Relaxed structures: GaS

The amount of Ti in GaS was varied, by putting it in place of one Ga atom in cells of 28, 16 and 8 atoms. In each cell the atoms and the lattice relaxed.

Ti substituting for Ga in GaS (R-3m), 7.14% Ti, spin-polarized, relaxed in r2SCAN+D3(BJ):
{"group": "R3", "cell": {"a": 9.548, "c": 23.081}, "sites": [["Ga", "3a", 0, 0, 0.385], ["Ga", "9b", 0.0427, 0.8092, 0.146], ["Ga", "9b", 0.047, 0.8082, 0.0409], ["Ga", "9b", 0.1428, 0.4275, 0.3737], ["Ga", "9b", 0.1439, 0.4337, 0.479], ["S", "3a", 0, 0, 0.1931], ["S", "3a", 0, 0, 0.6612], ["S", "9b", 0.0437, 0.8078, 0.8591], ["S", "9b", 0.0466, 0.8123, 0.3309], ["S", "9b", 0.1288, 0.4105, 0.195], ["S", "9b", 0.1427, 0.4292, 0.6622], ["Ti", "3a", 0, 0, 0.5005]]}

Ti substituting for Ga in GaS (R-3m), 7.14% Ti, spin-polarized, relaxed in rVV10:
{"group": "R3", "cell": {"a": 9.751, "c": 22.973}, "sites": [["Ga", "3a", 0, 0, 0.3887], ["Ga", "9b", 0.0417, 0.8094, 0.1468], ["Ga", "9b", 0.0467, 0.808, 0.0394], ["Ga", "9b", 0.1431, 0.4273, 0.3717], ["Ga", "9b", 0.1451, 0.4348, 0.4794], ["S", "3a", 0, 0, 0.1955], ["S", "3a", 0, 0, 0.6577], ["S", "9b", 0.044, 0.808, 0.8608], ["S", "9b", 0.0457, 0.8136, 0.3299], ["S", "9b", 0.1289, 0.411, 0.1961], ["S", "9b", 0.1426, 0.4293, 0.6598], ["Ti", "3a", 0, 0, 0.5067]]}

Ti substituting for Ga in GaS (R-3m), 12.5% Ti, spin-polarized, relaxed in r2SCAN+D3(BJ):
{"group": "R3m", "cell": {"a": 7.233, "c": 23.108}, "sites": [["Ga", "3a", 0, 0, 0.4538], ["Ga", "9b", 0.1673, 0.3345, 0.8827], ["Ga", "9b", 0.168, 0.3359, 0.7774], ["S", "3a", 0, 0, 0.2623], ["S", "3a", 0, 0, 0.7332], ["S", "9b", 0.1688, 0.3377, 0.0676], ["S", "9b", 0.1752, 0.3503, 0.5997], ["Ti", "3a", 0, 0, 0.5684]]}

Ti substituting for Ga in GaS (R-3m), 12.5% Ti, spin-polarized, relaxed in rVV10:
{"group": "R3m", "cell": {"a": 7.389, "c": 22.994}, "sites": [["Ga", "3a", 0, 0, 0.5433], ["Ga", "9b", 0.0016, 0.5008, 0.4505], ["Ga", "9b", 0.003, 0.5015, 0.5582], ["S", "3a", 0, 0, 0.27], ["S", "3a", 0, 0, 0.7365], ["S", "9b", 0.0072, 0.5036, 0.2673], ["S", "9b", 0.0164, 0.5082, 0.732], ["Ti", "3a", 0, 0, 0.4262]]}

Ti substituting for Ga in GaS (R-3m), 25% Ti, spin-polarized, relaxed in r2SCAN+D3(BJ):
8
Lattice="3.4895 -0.0034 0.1984 -1.7418 -3.0237 -0.1984 0.8805 0.5084 -15.279" pbc="T T T"
Ga -0.033 -2.064 -14.226
S 1.648 -1.094 -12.983
S -0.287 -2.21 -9.986
Ga 1.392 -1.241 -8.707
Ti -0.467 -2.315 -6.792
S 1.203 -1.35 -5.347
S 2.774 -0.443 -2.207
Ga -0.776 -2.493 -1.372
